Relaxed structures: MgCd2ZnSe4

In MgCd2ZnSe4, one Mg atom in 4 was replaced by Na or Al. All runs used one cell of 32 atoms, in which the atoms and the lattice relaxed.

Na substituting for Mg in MgCd2ZnSe4 (Amm2), 1 in 4, relaxed in r2SCAN (VASP):
{"group": "Imm2", "cell": {"a": 8.433, "b": 16.93, "c": 12.043}, "sites": [["Cd", "8e", 0.2468, 0.1251, 0.2525], ["Cd", "8e", 0.2494, 0.3732, 0.247], ["Mg", "2a", 0, 0, 0.5022], ["Mg", "4d", 0, 0.2516, 0.4986], ["Na", "2b", 0, 0.5, 0.4996], ["Se", "4c", 0.2285, 0, 0.125], ["Se", "4c", 0.2426, 0.5, 0.1161], ["Se", "4d", 0, 0.1243, 0.8845], ["Se", "4d", 0, 0.125, 0.3866], ["Se", "4d", 0, 0.3687, 0.3727], ["Se", "4d", 0, 0.3742, 0.8873], ["Se", "8e", 0.244, 0.2477, 0.1146], ["Zn", "2a", 0, 0, 0.9998], ["Zn", "2b", 0, 0.5, 0.9998], ["Zn", "4d", 0, 0.2483, 0.0002]]}

Na substituting for Mg in MgCd2ZnSe4 (Amm2), 1 in 4, relaxed in PBEsol (Quantum ESPRESSO):
{"group": "Imm2", "cell": {"a": 8.398, "b": 16.827, "c": 11.953}, "sites": [["Cd", "8e", 0.2468, 0.1253, 0.253], ["Cd", "8e", 0.2495, 0.3731, 0.2466], ["Mg", "2a", 0, 0, 0.5027], ["Mg", "4d", 0, 0.2526, 0.4991], ["Na", "2b", 0, 0.5, 0.5034], ["Se", "4c", 0.2257, 0, 0.1265], ["Se", "4c", 0.2411, 0.5, 0.1166], ["Se", "4d", 0, 0.1242, 0.8833], ["Se", "4d", 0, 0.1255, 0.386], ["Se", "4d", 0, 0.3701, 0.3716], ["Se", "4d", 0, 0.3741, 0.8867], ["Se", "8e", 0.2425, 0.2475, 0.115], ["Zn", "2a", 0, 0, 0.9983], ["Zn", "2b", 0, 0.5, 0.9993], ["Zn", "4d", 0, 0.2479, 0.9992]]}

Al substituting for Mg in MgCd2ZnSe4 (Amm2), 1 in 4, relaxed in r2SCAN (VASP):
{"group": "Imm2", "cell": {"a": 8.426, "b": 16.872, "c": 12.014}, "sites": [["Al", "2b", 0, 0.5, 0.5018], ["Cd", "8e", 0.2438, 0.3737, 0.7491], ["Cd", "8e", 0.2452, 0.1231, 0.7505], ["Mg", "2a", 0, 0, 0.4969], ["Mg", "4d", 0, 0.2493, 0.5016], ["Se", "4c", 0.2443, 0.5, 0.6105], ["Se", "4c", 0.2444, 0.5, 0.1149], ["Se", "4d", 0, 0.1256, 0.3769], ["Se", "4d", 0, 0.1264, 0.8893], ["Se", "4d", 0, 0.3756, 0.8883], ["Se", "4d", 0, 0.382, 0.3879], ["Se", "8e", 0.2432, 0.2516, 0.117], ["Zn", "2a", 0, 0, 0.9935], ["Zn", "2b", 0, 0.5, 0], ["Zn", "4d", 0, 0.2518, 0.0013]]}

Al substituting for Mg in MgCd2ZnSe4 (Amm2), 1 in 4, relaxed in PBEsol (Quantum ESPRESSO):
{"group": "Imm2", "cell": {"a": 8.391, "b": 16.789, "c": 11.908}, "sites": [["Al", "2a", 0, 0, 0.4979], ["Cd", "8e", 0.2432, 0.1262, 0.2511], ["Cd", "8e", 0.2452, 0.3769, 0.2492], ["Mg", "2b", 0, 0.5, 0.5029], ["Mg", "4d", 0, 0.251, 0.4982], ["Se", "4c", 0.2432, 0, 0.8843], ["Se", "4c", 0.2463, 0, 0.3887], ["Se", "4d", 0, 0.1184, 0.6136], ["Se", "4d", 0, 0.1245, 0.1119], ["Se", "4d", 0, 0.3736, 0.1111], ["Se", "4d", 0, 0.3745, 0.6249], ["Se", "8e", 0.242, 0.2483, 0.8821], ["Zn", "2a", 0, 0, 0.9999], ["Zn", "2b", 0, 0.5, 0.0064], ["Zn", "4d", 0, 0.2484, 0.9989]]}
